Computed properties of CuAg6Sb2 (P-62m)

CuAg6Sb2 was built from CuIn6Sb2 (P-62m) by replacing In by Ag.

How was it computed?
VASP relaxed the cell in r2SCAN, with PBE PAW potentials (Cu, Ag, Sb), a 500 eV cutoff, Gaussian smearing of 0.1 eV. A copy was also relaxed with PBEsol (GPAW), the machine-learned potential PET-OMat-S and SG4 (VASP).

Computing times, on virtual CPUs of a shared Intel Xeon server
Method | k-points | One run
r2SCAN (VASP) | 5×5×7 | not given
PBEsol (GPAW) | 5×5×7 | 2.1 min on 2 CPUs
SG4 (VASP) | 5×5×7 | not given
PET-OMat-S | n/a | under 1 s on 1 CPU
One run is the wall time to compute the 9-atom cell from scratch, at fixed geometry with those k-points, plus any analysis of its bands, orbitals and charges, which differs between methods.

A machine-learned potential finds that this structure, once disturbed, distorts and gains at least 40 meV per atom. In a related crystal, the density of states at E_F still moved on a denser k-mesh. SG4 is a GGA for solids, built on the semiclassical atom's expansion to fourth order. The density of states is a broadened average over interpolated bands, and can be 20% or more from the value at the Fermi level itself.

Where are the atoms?
data_CuAg6Sb2
_symmetry_space_group_name_H-M 'P-62m'
_symmetry_Int_Tables_number 189
_cell_length_a 7.171
_cell_length_b 7.171
_cell_length_c 3.976
_cell_angle_alpha 90
_cell_angle_beta 90
_cell_angle_gamma 120
loop_
_atom_site_label
_atom_site_fract_x
_atom_site_fract_y
_atom_site_fract_z
Cu1 0 0 0
Ag1 0 0.6224 0
Ag2 0 0.2361 0.5
Sb1 0.3333 0.6667 0.5

What does the calculation predict?
Method | Formation energy (eV/atom) | Volume per atom (Å³) | Density of states at E_F (states/eV per atom)
r2SCAN | 0.160 | 19.68 | 0.32
PBEsol | 0.156 | 18.86 | 0.33
PET-OMat-S | 0.143 | 20.13 | n/a
SG4 | 0.141 | 18.80 | 0.32

It has no band gap in r2SCAN, and the states at the Fermi level are mainly Sb p and Ag d.

What is known of its stability?
At 0 K, PET-OMat-S finds almost no stiffness against one strain. In r2SCAN it is unstable against its elements.